Relaxed structures: HfNb3V2N6

One point defect at a time was put into HfNb3V2N6: N vacancy (site 1 of 6); V vacancy (site 1 of 2). The perfect cell has 48 atoms. Its lattice was held, and the atoms relaxed.

HfNb3V2N6 (P3m1), relaxed in r2SCAN+D3(BJ)-ATM+SOC:
{"group": "P3m1", "cell": {"a": 2.93, "c": 16.236}, "sites": [["Hf", "1c", "2/3", "1/3", 0.4106], ["N", "1b", "1/3", "2/3", 0.1689], ["N", "1b", "1/3", "2/3", 0.3225], ["N", "1b", "1/3", "2/3", 0.4998], ["N", "1b", "1/3", "2/3", 0.6697], ["N", "1b", "1/3", "2/3", 0.8419], ["N", "1b", "1/3", "2/3", 0.9971], ["Nb", "1a", 0, 0, 0.5834], ["Nb", "1c", "2/3", "1/3", 0.083], ["Nb", "1c", "2/3", "1/3", 0.7563], ["V", "1a", 0, 0, 0.2471], ["V", "1a", 0, 0, 0.9197]]}

A neutral N vacancy (site 1 of 6) in HfNb3V2N6 (P3m1), 48-atom cell, relaxed in r2SCAN:
{"group": "P3m1", "cell": {"a": 5.873, "c": 16.269}, "sites": [["Hf", "1a", 0, 0, 0.5903], ["Hf", "3d", 0.002, 0.501, 0.5916], ["N", "1b", "1/3", "2/3", 0.0003], ["N", "1b", "1/3", "2/3", 0.1573], ["N", "1b", "1/3", "2/3", 0.3305], ["N", "1b", "1/3", "2/3", 0.5012], ["N", "1b", "1/3", "2/3", 0.6858], ["N", "3d", 0.3313, 0.1657, 0.0017], ["N", "3d", 0.3333, 0.1667, 0.1574], ["N", "3d", 0.3335, 0.1667, 0.3306], ["N", "3d", 0.3335, 0.1668, 0.8308], ["N", "3d", 0.334, 0.167, 0.5013], ["N", "3d", 0.3357, 0.1679, 0.6771], ["Nb", "1a", 0, 0, 0.2436], ["Nb", "1a", 0, 0, 0.9156], ["Nb", "1c", "2/3", "1/3", 0.4174], ["Nb", "3d", 0.1666, 0.3333, 0.4173], ["Nb", "3d", 0.5, 0, 0.2434], ["Nb", "3d", 0.5007, 0.0014, 0.9146], ["V", "1c", "2/3", "1/3", 0.0783], ["V", "1c", "2/3", "1/3", 0.753], ["V", "3d", 0.1614, 0.3229, 0.7533], ["V", "3d", 0.1663, 0.3325, 0.079]]}

A neutral N vacancy (site 1 of 6) in HfNb3V2N6 (P3m1), 48-atom cell, relaxed in PBEsol:
{"group": "P3m1", "cell": {"a": 5.847, "c": 16.093}, "sites": [["Hf", "1c", "2/3", "1/3", 0.5902], ["Hf", "3d", 0.1657, 0.3314, 0.5916], ["N", "1a", 0, 0, 0.0004], ["N", "1a", 0, 0, 0.157], ["N", "1a", 0, 0, 0.33], ["N", "1a", 0, 0, 0.5006], ["N", "1a", 0, 0, 0.6866], ["N", "3d", 0, 0.5, 0.1572], ["N", "3d", 0.0001, 0.5, 0.3301], ["N", "3d", 0.0003, 0.5001, 0.8311], ["N", "3d", 0.0007, 0.5004, 0.5007], ["N", "3d", 0.002, 0.501, 0.6778], ["N", "3d", 0.5009, 0.0018, 0.0021], ["Nb", "1b", "1/3", "2/3", 0.417], ["Nb", "1c", "2/3", "1/3", 0.2433], ["Nb", "1c", "2/3", "1/3", 0.9157], ["Nb", "3d", 0.1667, 0.3334, 0.2432], ["Nb", "3d", 0.1674, 0.3348, 0.9151], ["Nb", "3d", 0.3335, 0.1667, 0.4169], ["V", "1b", "1/3", "2/3", 0.0785], ["V", "1b", "1/3", "2/3", 0.7536], ["V", "3d", 0.3339, 0.1669, 0.0789], ["V", "3d", 0.3439, 0.172, 0.7538]]}

A neutral N vacancy (site 1 of 6) in HfNb3V2N6 (P3m1), 48-atom cell, relaxed in r2SCAN+D3(BJ)-ATM+SOC:
{"group": "P3m1", "cell": {"a": 5.861, "c": 16.236}, "sites": [["Hf", "1c", "2/3", "1/3", 0.5904], ["Hf", "3d", 0.1657, 0.3314, 0.5917], ["N", "1a", 0, 0, 0.0004], ["N", "1a", 0, 0, 0.1572], ["N", "1a", 0, 0, 0.3304], ["N", "1a", 0, 0, 0.5013], ["N", "1a", 0, 0, 0.6858], ["N", "3d", 0.0001, 0.5001, 0.3306], ["N", "3d", 0.0002, 0.5001, 0.8307], ["N", "3d", 0.0007, 0.5003, 0.5014], ["N", "3d", 0.0024, 0.5012, 0.6771], ["N", "3d", 0.5, 0, 0.1573], ["N", "3d", 0.501, 0.0019, 0.0018], ["Nb", "1b", "1/3", "2/3", 0.4175], ["Nb", "1c", "2/3", "1/3", 0.2436], ["Nb", "1c", "2/3", "1/3", 0.9157], ["Nb", "3d", 0.1667, 0.3333, 0.2434], ["Nb", "3d", 0.1673, 0.3346, 0.9146], ["Nb", "3d", 0.3334, 0.1667, 0.4173], ["V", "1b", "1/3", "2/3", 0.0784], ["V", "1b", "1/3", "2/3", 0.753], ["V", "3d", 0.3341, 0.167, 0.079], ["V", "3d", 0.3434, 0.1717, 0.7534]]}

A neutral V vacancy (site 1 of 2) in HfNb3V2N6 (P3m1), 48-atom cell, relaxed in r2SCAN:
{"group": "P3m1", "cell": {"a": 5.873, "c": 16.269}, "sites": [["Hf", "1b", "1/3", "2/3", 0.5891], ["Hf", "3d", 0.33, 0.165, 0.595], ["N", "1c", "2/3", "1/3", 0.0004], ["N", "1c", "2/3", "1/3", 0.1572], ["N", "1c", "2/3", "1/3", 0.331], ["N", "1c", "2/3", "1/3", 0.5032], ["N", "1c", "2/3", "1/3", 0.6792], ["N", "1c", "2/3", "1/3", 0.829], ["N", "3d", 0.1644, 0.3289, 0.0015], ["N", "3d", 0.1648, 0.3297, 0.5019], ["N", "3d", 0.1667, 0.3334, 0.1574], ["N", "3d", 0.1668, 0.3336, 0.3311], ["N", "3d", 0.1743, 0.3486, 0.6762], ["N", "3d", 0.1761, 0.3522, 0.8328], ["Nb", "1a", 0, 0, 0.4178], ["Nb", "1b", "1/3", "2/3", 0.2438], ["Nb", "1b", "1/3", "2/3", 0.9178], ["Nb", "3d", 0.3311, 0.1656, 0.9118], ["Nb", "3d", 0.3333, 0.1667, 0.2438], ["Nb", "3d", 0.5007, 0.0013, 0.4183], ["V", "1a", 0, 0, 0.0787], ["V", "3d", 0.016, 0.508, 0.7514], ["V", "3d", 0.5007, 0.0014, 0.0786]]}

A neutral V vacancy (site 1 of 2) in HfNb3V2N6 (P3m1), 48-atom cell, relaxed in PBEsol:
{"group": "P3m1", "cell": {"a": 5.847, "c": 16.093}, "sites": [["Hf", "1c", "2/3", "1/3", 0.589], ["Hf", "3d", 0.1681, 0.3363, 0.5948], ["N", "1a", 0, 0, 0.0004], ["N", "1a", 0, 0, 0.1571], ["N", "1a", 0, 0, 0.3305], ["N", "1a", 0, 0, 0.5025], ["N", "1a", 0, 0, 0.6798], ["N", "1a", 0, 0, 0.8295], ["N", "3d", 0.0039, 0.502, 0.5011], ["N", "3d", 0.0048, 0.5024, 0.0017], ["N", "3d", 0.5, 0.0001, 0.1573], ["N", "3d", 0.5002, 0.0003, 0.3306], ["N", "3d", 0.5072, 0.0143, 0.677], ["N", "3d", 0.5088, 0.0175, 0.8332], ["Nb", "1b", "1/3", "2/3", 0.4172], ["Nb", "1c", "2/3", "1/3", 0.2435], ["Nb", "1c", "2/3", "1/3", 0.9185], ["Nb", "3d", 0.1666, 0.3333, 0.2435], ["Nb", "3d", 0.1678, 0.3355, 0.9122], ["Nb", "3d", 0.3322, 0.1661, 0.4178], ["V", "1b", "1/3", "2/3", 0.0789], ["V", "3d", 0.332, 0.166, 0.0787], ["V", "3d", 0.3475, 0.1737, 0.7519]]}

A neutral V vacancy (site 1 of 2) in HfNb3V2N6 (P3m1), 48-atom cell, relaxed in r2SCAN+D3(BJ)-ATM+SOC:
{"group": "P3m1", "cell": {"a": 5.861, "c": 16.236}, "sites": [["Hf", "1b", "1/3", "2/3", 0.5892], ["Hf", "3d", 0.3299, 0.165, 0.595], ["N", "1c", "2/3", "1/3", 0.0005], ["N", "1c", "2/3", "1/3", 0.1571], ["N", "1c", "2/3", "1/3", 0.331], ["N", "1c", "2/3", "1/3", 0.5032], ["N", "1c", "2/3", "1/3", 0.6792], ["N", "1c", "2/3", "1/3", 0.8289], ["N", "3d", 0.1645, 0.329, 0.0016], ["N", "3d", 0.1649, 0.3297, 0.502], ["N", "3d", 0.1667, 0.3334, 0.1574], ["N", "3d", 0.1668, 0.3337, 0.3311], ["N", "3d", 0.1741, 0.3482, 0.6762], ["N", "3d", 0.1758, 0.3517, 0.8327], ["Nb", "1a", 0, 0, 0.4178], ["Nb", "1b", "1/3", "2/3", 0.2438], ["Nb", "1b", "1/3", "2/3", 0.9177], ["Nb", "3d", 0.3311, 0.1655, 0.9118], ["Nb", "3d", 0.3333, 0.1667, 0.2437], ["Nb", "3d", 0.5006, 0.0013, 0.4183], ["V", "1a", 0, 0, 0.0787], ["V", "3d", 0.0156, 0.5078, 0.7515], ["V", "3d", 0.5007, 0.0014, 0.0786]]}
